Relaxed structures: Ti2Se3

The amount of Sn in Ti2Se3 was varied, by putting it in place of one Ti atom (site 3 of 3) in cells of 40 and 10 atoms. In each cell the atoms and the lattice relaxed.

Sn substituting for Ti (site 3 of 3) in Ti2Se3 (R-3), 6.25% Sn, relaxed in r2SCAN (VASP):
{"group": "R3", "cell": {"a": 12.686, "c": 17.916}, "sites": [["Se", "9b", 0.0003, 0.1645, 0.5878], ["Se", "9b", 0.0003, 0.3354, 0.7492], ["Se", "9b", 0.0007, 0.1735, 0.9152], ["Se", "9b", 0.0031, 0.8343, 0.0809], ["Se", "9b", 0.0033, 0.6686, 0.917], ["Se", "9b", 0.0051, 0.8159, 0.7482], ["Se", "9b", 0.1635, 0.0002, 0.2533], ["Se", "9b", 0.1645, 0.1591, 0.4152], ["Sn", "3a", 0, 0, 0.8205], ["Ti", "3a", 0, 0, 0.0012], ["Ti", "3a", 0, 0, 0.1624], ["Ti", "3a", 0, 0, 0.5016], ["Ti", "9b", 0.0022, 0.5022, 0.0015], ["Ti", "9b", 0.0123, 0.5074, 0.1652], ["Ti", "9b", 0.1641, 0.3341, 0.1703], ["Ti", "9b", 0.1707, 0.3473, 0.8344]]}

Sn substituting for Ti (site 3 of 3) in Ti2Se3 (R-3), 6.25% Sn, relaxed in PBEsol (VASP):
{"group": "R3", "cell": {"a": 12.429, "c": 17.748}, "sites": [["Se", "9b", 0.0004, 0.1777, 0.9172], ["Se", "9b", 0.001, 0.6638, 0.5853], ["Se", "9b", 0.0014, 0.1641, 0.59], ["Se", "9b", 0.0016, 0.3376, 0.7472], ["Se", "9b", 0.0044, 0.8348, 0.0781], ["Se", "9b", 0.0083, 0.8169, 0.7481], ["Se", "9b", 0.1612, 0.0005, 0.256], ["Se", "9b", 0.1654, 0.157, 0.4129], ["Sn", "3a", 0, 0, 0.8215], ["Ti", "3a", 0, 0, 0.1628], ["Ti", "3a", 0, 0, 0.5015], ["Ti", "3a", 0, 0, 0.9947], ["Ti", "9b", 0.0002, 0.4976, 0.8369], ["Ti", "9b", 0.0016, 0.5026, 0.0021], ["Ti", "9b", 0.0162, 0.5089, 0.1654], ["Ti", "9b", 0.1731, 0.3521, 0.834]]}

Sn substituting for Ti (site 3 of 3) in Ti2Se3 (R-3), 25% Sn, relaxed in r2SCAN (VASP):
10
Lattice="3.3445 -5.7928 0 3.3445 5.7928 0 -3.3445 1.9309 5.8633" pbc="T T T"
Ti 0 0 0.128
Se 2.552 -3.821 1.465
Se 2.104 -0.299 1.465
Se 2.034 4.121 1.465
Sn 3.344 1.931 2.633
Ti 0 0 2.911
Ti 0 3.862 3.113
Se 1.149 -1.939 4.401
Se 1.105 1.965 4.401
Se 1.091 5.767 4.401

Sn substituting for Ti (site 3 of 3) in Ti2Se3 (R-3), 25% Sn, relaxed in PBEsol (VASP):
10
Lattice="3.2937 -5.7049 0 3.2937 5.7049 0 -3.2937 1.9016 5.7412" pbc="T T T"
Ti 0 0 0.048
Se 2.501 -3.754 1.402
Se 2.086 -0.289 1.402
Se 2 4.043 1.402
Sn 3.294 1.902 2.593
Ti 0 0 2.879
Ti 0 3.803 3.014
Se 1.138 -1.859 4.365
Se 1.041 1.915 4.365
Se 1.115 5.649 4.365
